Relaxed structures: GaB2NAs2

Hydrostatic pressure was applied to GaB2NAs2. The atoms and the lattice relaxed at each pressure.

GaB2NAs2 (P3m1), relaxed in HSE06 (VASP):
{"group": "P3m1", "cell": {"a": 3.319, "c": 8.189}, "sites": [["As", "1a", 0, 0, 0.9838], ["As", "1c", "2/3", "1/3", 0.3212], ["B", "1a", 0, 0, 0.2352], ["B", "1b", "1/3", "2/3", 0.8896], ["Ga", "1c", "2/3", "1/3", 0.6214], ["N", "1b", "1/3", "2/3", 0.6989]]}

GaB2NAs2 (P3m1), relaxed in MS0 (VASP):
{"group": "P3m1", "cell": {"a": 3.327, "c": 8.206}, "sites": [["As", "1a", 0, 0, 0.9838], ["As", "1c", "2/3", "1/3", 0.3211], ["B", "1a", 0, 0, 0.2355], ["B", "1b", "1/3", "2/3", 0.8904], ["Ga", "1c", "2/3", "1/3", 0.6198], ["N", "1b", "1/3", "2/3", 0.6993]]}

GaB2NAs2 (P3m1), at 1.5 GPa, relaxed in HSE06 (VASP):
{"group": "P3m1", "cell": {"a": 3.308, "c": 8.163}, "sites": [["As", "1a", 0, 0, 0.984], ["As", "1c", "2/3", "1/3", 0.3213], ["B", "1a", 0, 0, 0.2352], ["B", "1b", "1/3", "2/3", 0.8896], ["Ga", "1c", "2/3", "1/3", 0.6212], ["N", "1b", "1/3", "2/3", 0.6986]]}

GaB2NAs2 (P3m1), at 1.5 GPa, relaxed in PBEsol (VASP):
{"group": "P3m1", "cell": {"a": 3.31, "c": 8.171}, "sites": [["As", "1a", 0, 0, 0.984], ["As", "1c", "2/3", "1/3", 0.3217], ["B", "1a", 0, 0, 0.2354], ["B", "1b", "1/3", "2/3", 0.8894], ["Ga", "1c", "2/3", "1/3", 0.6207], ["N", "1b", "1/3", "2/3", 0.6988]]}

GaB2NAs2 (P3m1), at 1.5 GPa, relaxed in r2SCAN (VASP):
{"group": "P3m1", "cell": {"a": 3.318, "c": 8.178}, "sites": [["As", "1a", 0, 0, 0.984], ["As", "1c", "2/3", "1/3", 0.3216], ["B", "1a", 0, 0, 0.2355], ["B", "1b", "1/3", "2/3", 0.8899], ["Ga", "1c", "2/3", "1/3", 0.6205], ["N", "1b", "1/3", "2/3", 0.6986]]}

GaB2NAs2 (P3m1), at 3 GPa, relaxed in HSE06 (VASP):
{"group": "P3m1", "cell": {"a": 3.297, "c": 8.139}, "sites": [["As", "1a", 0, 0, 0.9841], ["As", "1c", "2/3", "1/3", 0.3215], ["B", "1a", 0, 0, 0.2353], ["B", "1b", "1/3", "2/3", 0.8897], ["Ga", "1c", "2/3", "1/3", 0.621], ["N", "1b", "1/3", "2/3", 0.6984]]}

GaB2NAs2 (P3m1), at 3 GPa, relaxed in PBEsol (VASP):
{"group": "P3m1", "cell": {"a": 3.299, "c": 8.144}, "sites": [["As", "1a", 0, 0, 0.9841], ["As", "1c", "2/3", "1/3", 0.3219], ["B", "1a", 0, 0, 0.2355], ["B", "1b", "1/3", "2/3", 0.8895], ["Ga", "1c", "2/3", "1/3", 0.6205], ["N", "1b", "1/3", "2/3", 0.6985]]}

GaB2NAs2 (P3m1), at 3 GPa, relaxed in r2SCAN (VASP):
{"group": "P3m1", "cell": {"a": 3.307, "c": 8.153}, "sites": [["As", "1a", 0, 0, 0.9841], ["As", "1c", "2/3", "1/3", 0.3218], ["B", "1a", 0, 0, 0.2356], ["B", "1b", "1/3", "2/3", 0.8899], ["Ga", "1c", "2/3", "1/3", 0.6203], ["N", "1b", "1/3", "2/3", 0.6983]]}

GaB2NAs2 (P3m1), at 3 GPa, relaxed in MS0 (VASP):
{"group": "P3m1", "cell": {"a": 3.307, "c": 8.161}, "sites": [["As", "1a", 0, 0, 0.9836], ["As", "1c", "2/3", "1/3", 0.3215], ["B", "1a", 0, 0, 0.2353], ["B", "1b", "1/3", "2/3", 0.8901], ["Ga", "1c", "2/3", "1/3", 0.6211], ["N", "1b", "1/3", "2/3", 0.6985]]}

GaB2NAs2 (P3m1), at 6 GPa, relaxed in HSE06 (VASP):
{"group": "P3m1", "cell": {"a": 3.277, "c": 8.093}, "sites": [["As", "1a", 0, 0, 0.9843], ["As", "1c", "2/3", "1/3", 0.3218], ["B", "1a", 0, 0, 0.2355], ["B", "1b", "1/3", "2/3", 0.8898], ["Ga", "1c", "2/3", "1/3", 0.6208], ["N", "1b", "1/3", "2/3", 0.6979]]}

GaB2NAs2 (P3m1), at 6 GPa, relaxed in PBEsol (VASP):
{"group": "P3m1", "cell": {"a": 3.278, "c": 8.096}, "sites": [["As", "1a", 0, 0, 0.9844], ["As", "1c", "2/3", "1/3", 0.3222], ["B", "1a", 0, 0, 0.2356], ["B", "1b", "1/3", "2/3", 0.8897], ["Ga", "1c", "2/3", "1/3", 0.6202], ["N", "1b", "1/3", "2/3", 0.6979]]}

GaB2NAs2 (P3m1), at 6 GPa, relaxed in r2SCAN (VASP):
{"group": "P3m1", "cell": {"a": 3.287, "c": 8.106}, "sites": [["As", "1a", 0, 0, 0.9843], ["As", "1c", "2/3", "1/3", 0.3221], ["B", "1a", 0, 0, 0.2357], ["B", "1b", "1/3", "2/3", 0.8901], ["Ga", "1c", "2/3", "1/3", 0.62], ["N", "1b", "1/3", "2/3", 0.6978]]}

GaB2NAs2 (P3m1), at 6 GPa, relaxed in MS0 (VASP):
{"group": "P3m1", "cell": {"a": 3.285, "c": 8.105}, "sites": [["As", "1a", 0, 0, 0.9841], ["As", "1c", "2/3", "1/3", 0.322], ["B", "1a", 0, 0, 0.2359], ["B", "1b", "1/3", "2/3", 0.8904], ["Ga", "1c", "2/3", "1/3", 0.6196], ["N", "1b", "1/3", "2/3", 0.698]]}
